Relaxed structures: La4FeCuCo2Ge8

Biaxial strain was applied to La4FeCuCo2Ge8 in the (001) plane. Positive strain is tensile. Indices refer to the conventional cell of the ordered crystal (Cm). The atoms and the rest of the lattice relaxed, so that the only stress is the imposed one.

La4FeCuCo2Ge8 (Cm), relaxed in r2SCAN:
{"group": "Cm", "cell": {"a": 8.667, "b": 8.487, "c": 8.745, "beta": 104.34}, "sites": [["Co", "4b", 0.287, 0.2503, 0.1486], ["Cu", "2a", 0.1041, 0, 0.4168], ["Fe", "2a", 0.1071, 0.5, 0.4256], ["Ge", "2a", 0.1731, 0, 0.7015], ["Ge", "2a", 0.174, 0.5, 0.6956], ["Ge", "2a", 0.3071, 0.5, 0.2771], ["Ge", "2a", 0.332, 0, 0.2769], ["Ge", "4b", 0.0692, 0.2623, 0.2772], ["Ge", "4b", 0.2197, 0.2517, 0.8761], ["La", "2a", 0.0038, 0, 0.0092], ["La", "2a", 0.4972, 0, 0.9922], ["La", "4b", 0.3901, 0.2496, 0.5616]]}

La4FeCuCo2Ge8 (Cm), -1.5% biaxial strain in the (001) plane, relaxed in r2SCAN:
{"group": "Cm", "cell": {"a": 8.536, "b": 8.359, "c": 8.833, "beta": 103.97}, "sites": [["Co", "4b", 0.2863, 0.2505, 0.1454], ["Cu", "2a", 0.1052, 0, 0.4209], ["Fe", "2a", 0.1073, 0.5, 0.4277], ["Ge", "2a", 0.1736, 0.5, 0.6957], ["Ge", "2a", 0.1737, 0, 0.7029], ["Ge", "2a", 0.3084, 0.5, 0.2778], ["Ge", "2a", 0.3309, 0, 0.2774], ["Ge", "4b", 0.0692, 0.2612, 0.2771], ["Ge", "4b", 0.2196, 0.2518, 0.875], ["La", "2a", 0.0036, 0, 0.0082], ["La", "2a", 0.4976, 0, 0.9936], ["La", "4b", 0.39, 0.2497, 0.5614]]}

La4FeCuCo2Ge8 (Cm), -1.5% biaxial strain in the (001) plane, relaxed in PBEsol:
{"group": "Cm", "cell": {"a": 8.397, "b": 8.312, "c": 8.773, "beta": 103.83}, "sites": [["Co", "4b", 0.286, 0.2504, 0.1439], ["Cu", "2a", 0.1059, 0, 0.4237], ["Fe", "2a", 0.1072, 0.5, 0.4272], ["Ge", "2a", 0.1734, 0.5, 0.6953], ["Ge", "2a", 0.174, 0, 0.7037], ["Ge", "2a", 0.3104, 0.5, 0.2783], ["Ge", "2a", 0.3291, 0, 0.2779], ["Ge", "4b", 0.0694, 0.2595, 0.2778], ["Ge", "4b", 0.2192, 0.2518, 0.8739], ["La", "2a", 0.0033, 0, 0.0073], ["La", "2a", 0.4979, 0, 0.9944], ["La", "4b", 0.3901, 0.2496, 0.5616]]}

La4FeCuCo2Ge8 (Cm), -1.5% biaxial strain in the (001) plane, relaxed in HSE06:
{"group": "Cm", "cell": {"a": 8.528, "b": 8.331, "c": 8.804, "beta": 104.0}, "sites": [["Co", "4b", 0.2866, 0.2505, 0.1475], ["Cu", "2a", 0.1052, 0, 0.4214], ["Fe", "2a", 0.1075, 0.5, 0.428], ["Ge", "2a", 0.1745, 0, 0.7048], ["Ge", "2a", 0.1749, 0.5, 0.6981], ["Ge", "2a", 0.3069, 0.5, 0.2755], ["Ge", "2a", 0.3312, 0, 0.2751], ["Ge", "4b", 0.0685, 0.2617, 0.2747], ["Ge", "4b", 0.2198, 0.2522, 0.8768], ["La", "2a", 0.0035, 0, 0.0085], ["La", "2a", 0.4975, 0, 0.9935], ["La", "4b", 0.3897, 0.2497, 0.5595]]}

La4FeCuCo2Ge8 (Cm), -3% biaxial strain in the (001) plane, relaxed in r2SCAN:
{"group": "Cm", "cell": {"a": 8.406, "b": 8.232, "c": 8.925, "beta": 103.59}, "sites": [["Co", "4b", 0.2855, 0.2507, 0.1423], ["Cu", "2a", 0.1063, 0, 0.4251], ["Fe", "2a", 0.1076, 0.5, 0.4296], ["Ge", "2a", 0.1732, 0.5, 0.696], ["Ge", "2a", 0.1742, 0, 0.7042], ["Ge", "2a", 0.3097, 0.5, 0.2784], ["Ge", "2a", 0.3297, 0, 0.2777], ["Ge", "4b", 0.0692, 0.26, 0.2771], ["Ge", "4b", 0.2195, 0.252, 0.8738], ["La", "2a", 0.0034, 0, 0.0072], ["La", "2a", 0.498, 0, 0.9949], ["La", "4b", 0.3899, 0.2498, 0.5613]]}

La4FeCuCo2Ge8 (Cm), -3% biaxial strain in the (001) plane, relaxed in PBEsol:
{"group": "Cm", "cell": {"a": 8.269, "b": 8.185, "c": 8.874, "beta": 103.45}, "sites": [["Co", "4b", 0.2852, 0.2506, 0.1405], ["Cu", "2a", 0.1071, 0, 0.428], ["Fe", "2a", 0.1075, 0.5, 0.4295], ["Ge", "2a", 0.1728, 0.5, 0.6955], ["Ge", "2a", 0.1746, 0, 0.705], ["Ge", "2a", 0.3116, 0.5, 0.2788], ["Ge", "2a", 0.3281, 0, 0.2782], ["Ge", "4b", 0.0694, 0.2585, 0.2778], ["Ge", "4b", 0.2192, 0.2521, 0.8727], ["La", "2a", 0.0032, 0, 0.0065], ["La", "2a", 0.4983, 0, 0.9958], ["La", "4b", 0.3899, 0.2498, 0.5613]]}

La4FeCuCo2Ge8 (Cm), -3% biaxial strain in the (001) plane, relaxed in HSE06:
{"group": "Cm", "cell": {"a": 8.398, "b": 8.204, "c": 8.892, "beta": 103.63}, "sites": [["Co", "4b", 0.286, 0.2507, 0.1443], ["Cu", "2a", 0.1065, 0, 0.4262], ["Fe", "2a", 0.1075, 0.5, 0.4291], ["Ge", "2a", 0.1747, 0.5, 0.6983], ["Ge", "2a", 0.1751, 0, 0.7064], ["Ge", "2a", 0.3085, 0.5, 0.2761], ["Ge", "2a", 0.3296, 0, 0.2754], ["Ge", "4b", 0.0685, 0.2601, 0.2747], ["Ge", "4b", 0.2196, 0.2523, 0.8755], ["La", "2a", 0.0031, 0, 0.0071], ["La", "2a", 0.498, 0, 0.995], ["La", "4b", 0.3897, 0.2497, 0.5596]]}

La4FeCuCo2Ge8 (Cm), -4.5% biaxial strain in the (001) plane, relaxed in r2SCAN:
{"group": "Cm", "cell": {"a": 8.276, "b": 8.105, "c": 9.024, "beta": 103.22}, "sites": [["Co", "4b", 0.2848, 0.2508, 0.1391], ["Cu", "2a", 0.1075, 0, 0.4293], ["Fe", "2a", 0.1079, 0.5, 0.4315], ["Ge", "2a", 0.1729, 0.5, 0.6964], ["Ge", "2a", 0.1748, 0, 0.7057], ["Ge", "2a", 0.3109, 0.5, 0.2789], ["Ge", "2a", 0.3286, 0, 0.278], ["Ge", "4b", 0.0691, 0.2589, 0.2771], ["Ge", "4b", 0.2193, 0.2523, 0.8724], ["La", "2a", 0.0033, 0, 0.0062], ["La", "2a", 0.4983, 0, 0.9961], ["La", "4b", 0.3899, 0.2499, 0.5614]]}

La4FeCuCo2Ge8 (Cm), -4.5% biaxial strain in the (001) plane, relaxed in PBEsol:
{"group": "Cm", "cell": {"a": 8.141, "b": 8.059, "c": 8.98, "beta": 103.06}, "sites": [["Co", "4b", 0.2843, 0.2507, 0.1371], ["Cu", "2a", 0.1082, 0, 0.4323], ["Fe", "2a", 0.1079, 0.5, 0.4318], ["Ge", "2a", 0.1724, 0.5, 0.6959], ["Ge", "2a", 0.1752, 0, 0.7062], ["Ge", "2a", 0.3126, 0.5, 0.2792], ["Ge", "2a", 0.3271, 0, 0.2785], ["Ge", "4b", 0.0694, 0.2575, 0.2779], ["Ge", "4b", 0.2191, 0.2525, 0.8714], ["La", "2a", 0.0032, 0, 0.0058], ["La", "2a", 0.4986, 0, 0.9971], ["La", "4b", 0.3898, 0.25, 0.5612]]}

La4FeCuCo2Ge8 (Cm), -4.5% biaxial strain in the (001) plane, relaxed in HSE06:
{"group": "Cm", "cell": {"a": 8.268, "b": 8.077, "c": 8.988, "beta": 103.26}, "sites": [["Co", "4b", 0.2852, 0.2509, 0.1411], ["Cu", "2a", 0.1077, 0, 0.4308], ["Fe", "2a", 0.1077, 0.5, 0.4303], ["Ge", "2a", 0.1743, 0.5, 0.6988], ["Ge", "2a", 0.1755, 0, 0.7076], ["Ge", "2a", 0.3101, 0.5, 0.2766], ["Ge", "2a", 0.3282, 0, 0.2757], ["Ge", "4b", 0.0685, 0.2587, 0.2747], ["Ge", "4b", 0.2194, 0.2525, 0.8742], ["La", "2a", 0.0029, 0, 0.0059], ["La", "2a", 0.4984, 0, 0.9965], ["La", "4b", 0.3897, 0.2498, 0.5598]]}

La4FeCuCo2Ge8 (Cm), -4.5% biaxial strain in the (001) plane, other dimensions held, relaxed in r2SCAN:
{"group": "Cm", "cell": {"a": 8.276, "b": 8.105, "c": 8.721, "beta": 103.72}, "sites": [["Co", "4b", 0.2853, 0.2506, 0.1413], ["Cu", "2a", 0.1066, 0, 0.426], ["Fe", "2a", 0.1077, 0.5, 0.43], ["Ge", "2a", 0.1741, 0, 0.7044], ["Ge", "2a", 0.1743, 0.5, 0.6975], ["Ge", "2a", 0.3113, 0.5, 0.2791], ["Ge", "2a", 0.3284, 0, 0.2784], ["Ge", "4b", 0.0693, 0.2587, 0.2774], ["Ge", "4b", 0.2188, 0.2517, 0.8719], ["La", "2a", 0.0025, 0, 0.0049], ["La", "2a", 0.498, 0, 0.9944], ["La", "4b", 0.3905, 0.2496, 0.563]]}

La4FeCuCo2Ge8 (Cm), -4.5% biaxial strain in the (001) plane, other dimensions held, relaxed in PBEsol:
{"group": "Cm", "cell": {"a": 8.141, "b": 8.059, "c": 8.652, "beta": 103.6}, "sites": [["Co", "4b", 0.285, 0.2505, 0.1398], ["Cu", "2a", 0.1072, 0, 0.4285], ["Fe", "2a", 0.1076, 0.5, 0.4298], ["Ge", "2a", 0.1742, 0.5, 0.6972], ["Ge", "2a", 0.1744, 0, 0.7053], ["Ge", "2a", 0.313, 0.5, 0.2794], ["Ge", "2a", 0.3268, 0, 0.2788], ["Ge", "4b", 0.0695, 0.2572, 0.2782], ["Ge", "4b", 0.2184, 0.2518, 0.8707], ["La", "2a", 0.0022, 0, 0.0039], ["La", "2a", 0.4981, 0, 0.9949], ["La", "4b", 0.3906, 0.2496, 0.5633]]}

La4FeCuCo2Ge8 (Cm), -4.5% biaxial strain in the (001) plane, other dimensions held, relaxed in HSE06:
{"group": "Cm", "cell": {"a": 8.268, "b": 8.077, "c": 8.701, "beta": 103.74}, "sites": [["Co", "4b", 0.2857, 0.2507, 0.1432], ["Cu", "2a", 0.1067, 0, 0.4265], ["Fe", "2a", 0.1077, 0.5, 0.43], ["Ge", "2a", 0.1745, 0, 0.7061], ["Ge", "2a", 0.1752, 0.5, 0.699], ["Ge", "2a", 0.31, 0.5, 0.2773], ["Ge", "2a", 0.3287, 0, 0.2763], ["Ge", "4b", 0.0687, 0.2592, 0.2753], ["Ge", "4b", 0.2191, 0.2519, 0.8737], ["La", "2a", 0.0025, 0, 0.0052], ["La", "2a", 0.4979, 0, 0.9942], ["La", "4b", 0.3902, 0.2496, 0.5615]]}
